Relaxed structures: Co6Cu

Films of Co6Cu with (001) faces were cut to different thicknesses. Each has the bulk's composition, and bare surfaces. Indices refer to the conventional cell of the ordered crystal (C2/m). On the cubic axes of the simpler crystal in which Co and Cu aren't told apart, (001) is of the type {311}. The in-plane lattice was held at the bulk's, and all atoms relaxed.

The (001) surface of Co6Cu (C2/m), 7.3 Å film, spin-polarized, relaxed in PBEsol:
7
Lattice="4.2648 -0.0013 0 -0.7097 2.3571 0 0 0 19.322" pbc="T T F"
Co 0.686 1.492 6.648
Co 2.821 2.135 7.487
Co 1.458 0.439 8.585
Cu 3.554 1.07 9.661
Co 1.384 1.702 10.737
Co 0.021 0.006 11.835
Co 2.156 0.649 12.674

The (001) surface of Co6Cu (C2/m), 7.3 Å film, spin-polarized, relaxed in r2SCAN:
7
Lattice="4.3158 0.001 0 -0.7169 2.3811 0 0 0 19.322" pbc="T T F"
Co 0.672 1.501 6.617
Co 2.823 2.149 7.476
Co 1.461 0.44 8.572
Cu 3.597 1.083 9.661
Co 1.416 1.725 10.75
Co 0.054 0.016 11.846
Co 2.205 0.664 12.705

The (001) surface of Co6Cu (C2/m), 14.7 Å film, spin-polarized, relaxed in PBEsol:
14
Lattice="4.2648 -0.0013 0 -0.7097 2.3571 0 0 0 26.6655" pbc="T T F"
Co 0.678 1.489 6.664
Co 2.813 2.132 7.484
Co 1.456 0.438 8.604
Cu 3.548 1.068 9.651
Co 1.394 1.705 10.75
Co 3.553 2.355 11.786
Co 2.13 0.641 12.827
Co 0 1.285 13.839
Co 2.132 1.927 14.879
Co 0.736 0.222 15.915
Cu 2.846 0.857 17.014
Co 0.674 1.488 18.062
Co 2.871 2.15 19.181
Co 1.452 0.437 20.002

The (001) surface of Co6Cu (C2/m), 14.7 Å film, spin-polarized, relaxed in r2SCAN:
14
Lattice="4.3158 0.001 0 -0.7169 2.3811 0 0 0 26.6655" pbc="T T F"
Co 0.672 1.501 6.581
Co 2.821 2.148 7.43
Co 1.454 0.438 8.538
Cu 3.587 1.08 9.605
Co 1.42 1.726 10.711
Co 3.591 2.38 11.761
Co 2.157 0.65 12.819
Co -0.001 1.298 13.847
Co 2.164 1.95 14.904
Co 0.736 0.222 15.954
Cu 2.885 0.869 17.06
Co 0.702 1.51 18.128
Co 2.934 2.182 19.235
Co 1.485 0.447 20.085

The (001) surface of Co6Cu (C2/m), 22.0 Å film, spin-polarized, relaxed in PBEsol:
21
Lattice="4.2648 -0.0013 0 -0.7097 2.3571 0 0 0 34.0091" pbc="T T F"
Co 0.677 1.489 6.659
Co 2.811 2.132 7.482
Co 1.452 0.437 8.601
Cu 3.546 1.068 9.65
Co 1.392 1.704 10.747
Co 3.55 2.354 11.787
Co 2.127 0.64 12.827
Co -0.003 1.285 13.844
Co 2.128 1.926 14.877
Co 0.733 0.221 15.929
Cu 2.841 0.855 17.005
Co 0.684 1.491 18.08
Co 2.844 2.142 19.133
Co 1.42 0.428 20.165
Co 3.555 1.07 21.182
Co 1.422 1.714 22.222
Co 0.025 0.008 23.262
Cu 2.136 0.643 24.359
Co -0.035 1.275 25.409
Co 2.161 1.936 26.527
Co 0.74 0.223 27.351

The (001) surface of Co6Cu (C2/m), 22.0 Å film, spin-polarized, relaxed in r2SCAN:
21
Lattice="4.3158 0.001 0 -0.7169 2.3811 0 0 0 34.0091" pbc="T T F"
Co 0.668 1.499 6.536
Co 2.816 2.146 7.386
Co 1.449 0.436 8.493
Cu 3.583 1.079 9.561
Co 1.415 1.725 10.666
Co 3.586 2.378 11.718
Co 2.151 0.648 12.773
Co -0.005 1.297 13.803
Co 2.16 1.949 14.854
Co 0.733 0.221 15.917
Cu 2.875 0.866 17.005
Co 0.702 1.51 18.092
Co 2.874 2.164 19.155
Co 1.44 0.434 20.206
Co 3.599 1.084 21.237
Co 1.448 1.734 22.291
Co 0.02 0.006 23.344
Cu 2.168 0.653 24.448
Co -0.014 1.294 25.516
Co 2.217 1.966 26.624
Co 0.767 0.231 27.473
